Trigonal ZrNb2SiC4 from first principles

The starting structure is that of HfNb2VC4 (R3m), with Hf replaced by Zr and V replaced by Si.

The geometry is from r2SCAN (VASP, 520 eV cutoff) under symmetry constraints. Values from the machine-learned potential PET-OMat-S follow a separate relaxation.

Computing times, on virtual CPUs of a shared Intel Xeon server
Method | k-points | One run
r2SCAN (VASP) | 14×14×14 | 3.1 min on 8 CPUs
LAK (VASP) | 14×14×14 | 7 min on 4 CPUs
HSE06 (VASP) | 12×12×12 | 4.5 h on 16 CPUs
PET-OMat-S | n/a | under 1 s on 1 CPU
One run is the wall time to compute the 8-atom cell from scratch, at fixed geometry with those k-points, plus any analysis of its bands, orbitals and charges, which differs between methods. HSE06 (VASP) takes its exact exchange from every second k-point along each axis.

A machine-learned potential finds that this structure, once disturbed, distorts and gains at least 128 meV per atom. The formation energy's elemental references include diamond-cubic C. The density of states is a broadened average over interpolated bands, and can be 20% or more from the value at the Fermi level itself.

Property | r2SCAN | PET-OMat-S
Formation energy (eV/atom) | −0.385 | −0.240
Volume per atom (Å³) | 11.01 | 11.14
Density of states at E_F (states/eV per atom) | 0.19 | n/a

It has no band gap in r2SCAN, and the states at the Fermi level are mainly Nb d and C p. It has none in HSE06 either.

At 0 K, PET-OMat-S finds it unstable against strain.

The crystal is trigonal (R3m). Its primitive cell in extended XYZ format, in Å:
8
Lattice="1.5755 2.7288 0 -1.5755 2.7288 0 0 -1.8192 10.2467" pbc="T T T"
C 0 0 3.916
C 0 1.819 1.306
C 0 1.819 8.719
C 0 3.638 6.525
Si 0 0 7.694
Zr 0 3.638 10.194
Nb 0 1.819 5.135
Nb 0 3.638 2.623